Relaxed structures: Cd3S2Te

In strained Cd3S2Te, one Te atom in 4 was replaced by P, As or Bi. All runs used one cell of 24 atoms, in which the atoms and the lattice normal to the strained plane relaxed.

Cd3S2Te (P3m1), under -3% of biaxial strain in the (0001) plane (on the ordered crystal's own axes), relaxed in LDA (VASP):
{"group": "P3m1", "cell": {"a": 4.1, "c": 10.704}, "sites": [["Cd", "1a", 0, 0, 0.9816], ["Cd", "1b", "1/3", "2/3", 0.6702], ["Cd", "1c", "2/3", "1/3", 0.3623], ["S", "1b", "1/3", "2/3", 0.9035], ["S", "1c", "2/3", "1/3", 0.5927], ["Te", "1a", 0, 0, 0.2397]]}

Cd3S2Te (P3m1), under -3% of biaxial strain in the (0001) plane (on the ordered crystal's own axes), relaxed in r2SCAN (VASP):
{"group": "P3m1", "cell": {"a": 4.1, "c": 11.089}, "sites": [["Cd", "1a", 0, 0, 0.9847], ["Cd", "1b", "1/3", "2/3", 0.6728], ["Cd", "1c", "2/3", "1/3", 0.3637], ["S", "1b", "1/3", "2/3", 0.9012], ["S", "1c", "2/3", "1/3", 0.5897], ["Te", "1a", 0, 0, 0.2379]]}

P substituting for Te in Cd3S2Te (P3m1), under -3% of biaxial strain in the (0001) plane (on the ordered crystal's own axes), 1 in 4, spin-polarized, relaxed in LDA (VASP):
{"group": "P3m1", "cell": {"a": 8.2, "c": 10.547}, "sites": [["Cd", "1a", 0, 0, 0.9928], ["Cd", "1b", "1/3", "2/3", 0.6386], ["Cd", "1c", "2/3", "1/3", 0.3372], ["Cd", "3d", 0.0017, 0.5008, 0.0212], ["Cd", "3d", 0.1651, 0.3303, 0.3285], ["Cd", "3d", 0.3008, 0.1504, 0.6455], ["P", "1a", 0, 0, 0.7578], ["S", "1b", "1/3", "2/3", 0.4043], ["S", "1c", "2/3", "1/3", 0.0993], ["S", "3d", 0.1633, 0.3266, 0.0924], ["S", "3d", 0.3316, 0.1658, 0.4112], ["Te", "3d", 0.5032, 0.0064, 0.758]]}

As substituting for Te in Cd3S2Te (P3m1), under -3% of biaxial strain in the (0001) plane (on the ordered crystal's own axes), 1 in 4, spin-polarized, relaxed in LDA (VASP):
{"group": "P3m1", "cell": {"a": 8.2, "c": 10.625}, "sites": [["As", "1a", 0, 0, 0.7613], ["Cd", "1a", 0, 0, 0.0029], ["Cd", "1b", "1/3", "2/3", 0.64], ["Cd", "1c", "2/3", "1/3", 0.3333], ["Cd", "3d", 0.0014, 0.5007, 0.0203], ["Cd", "3d", 0.1661, 0.3323, 0.329], ["Cd", "3d", 0.3081, 0.1541, 0.6412], ["S", "1b", "1/3", "2/3", 0.4072], ["S", "1c", "2/3", "1/3", 0.0975], ["S", "3d", 0.1648, 0.3296, 0.0944], ["S", "3d", 0.3325, 0.1662, 0.409], ["Te", "3d", 0.503, 0.006, 0.7586]]}

Bi substituting for Te in Cd3S2Te (P3m1), under -3% of biaxial strain in the (0001) plane (on the ordered crystal's own axes), 1 in 4, spin-polarized, relaxed in LDA (VASP):
{"group": "P3m1", "cell": {"a": 8.2, "c": 10.799}, "sites": [["Bi", "1a", 0, 0, 0.7705], ["Cd", "1a", 0, 0, 0.0297], ["Cd", "1b", "1/3", "2/3", 0.6458], ["Cd", "1c", "2/3", "1/3", 0.3236], ["Cd", "3d", 0.0012, 0.5006, 0.017], ["Cd", "3d", 0.1689, 0.3378, 0.331], ["Cd", "3d", 0.325, 0.1625, 0.6308], ["S", "1b", "1/3", "2/3", 0.4156], ["S", "1c", "2/3", "1/3", 0.0925], ["S", "3d", 0.1688, 0.3376, 0.0997], ["S", "3d", 0.3351, 0.1675, 0.4031], ["Te", "3d", 0.5036, 0.0072, 0.7592]]}

Bi substituting for Te in Cd3S2Te (P3m1), under -3% of biaxial strain in the (0001) plane (on the ordered crystal's own axes), 1 in 4, spin-polarized, relaxed in r2SCAN (VASP):
{"group": "P3m1", "cell": {"a": 8.2, "c": 11.189}, "sites": [["Bi", "1a", 0, 0, 0.7727], ["Cd", "1a", 0, 0, 0.0276], ["Cd", "1b", "1/3", "2/3", 0.6435], ["Cd", "1c", "2/3", "1/3", 0.321], ["Cd", "3d", 0.0013, 0.5007, 0.0137], ["Cd", "3d", 0.1689, 0.3379, 0.3286], ["Cd", "3d", 0.3236, 0.1618, 0.6296], ["S", "1b", "1/3", "2/3", 0.4179], ["S", "1c", "2/3", "1/3", 0.0948], ["S", "3d", 0.169, 0.3381, 0.102], ["S", "3d", 0.3353, 0.1677, 0.4061], ["Te", "3d", 0.5034, 0.0069, 0.7608]]}
